Pt3Au2Cu (P-3m1)

This crystal was modelled from Pt3Ag2Cu (P-3m1) by replacing Ag by Au.

Our DFT code relaxed the cell in r2SCAN, with our DFT code's soft PAW datasets, plane waves to 500 eV, Gaussian smearing of 0.1 eV. A copy was also relaxed with the hybrid HSE06 (our DFT code), PBEsol (our DFT code) and the machine-learned potential MACE-MPA-0.

Computing times, on virtual CPUs of a shared AMD EPYC server
Method | k-points | One run
r2SCAN (our DFT code) | 17×17×3 | 57 s on 1 CPU
r2SCAN (VASP) | 17×17×3 | not given
PBEsol (our DFT code) | 17×17×3 | 37 s on 1 CPU
r2SCAN+rVV10 (our DFT code) | 17×17×3 | 33 s on 1 CPU
OFR2 (VASP) | 17×17×3 | not given
HSEsol (our DFT code) | 14×14×3 | 27 s on 8 CPUs
HSE06 (our DFT code) | 14×14×3 | 29 s on 8 CPUs
MACE-MPA-0 | n/a | under 1 s on 1 CPU
One run is the wall time to compute the 6-atom cell from scratch, at fixed geometry with those k-points, plus any analysis of its bands, orbitals and charges, which differs between methods.

HSE06 tends to make a metal's bands too wide and its moments too large, so a GGA is often nearer to measurement. The density of states is a broadened average over interpolated bands, and can be 20% or more from the value at the Fermi level itself.

{"space_group": "P-3m1 (No. 164)", "abc_angstrom": [2.787, 2.787, 13.774], "angles": [90, 90, 120], "sites": [["Cu", "1b", 0, 0, 0.5], ["Au", "2d", 0.6667, 0.3333, 0.1745], ["Pt", "1a", 0, 0, 0], ["Pt", "2d", 0.3333, 0.6667, 0.3504]]}

At 0 K, r2SCAN finds no imaginary vibration at the zone centre.

Property | r2SCAN | HSE06 | PBEsol | MACE-MPA-0
Formation energy (eV/atom) | −0.049 | −0.075 | −0.032 | −0.034
Volume per atom (Å³) | 15.44 | 15.42 | 15.12 | 15.80
Bulk modulus (GPa) | n/a | n/a | 229 | 201
Density of states at E_F (states/eV per atom) | 0.50 | 0.35 | 0.55 | n/a
Shear modulus (GPa) | n/a | n/a | 58 | 49
Debye temperature from elasticity (K) | n/a | n/a | 237 | 220
Highest phonon at Γ (cm⁻¹) | 240 | 231 | 245 | 220

It has no band gap in r2SCAN, and the states at the Fermi level are mainly Pt d. It has none in HSEsol or HSE06 either.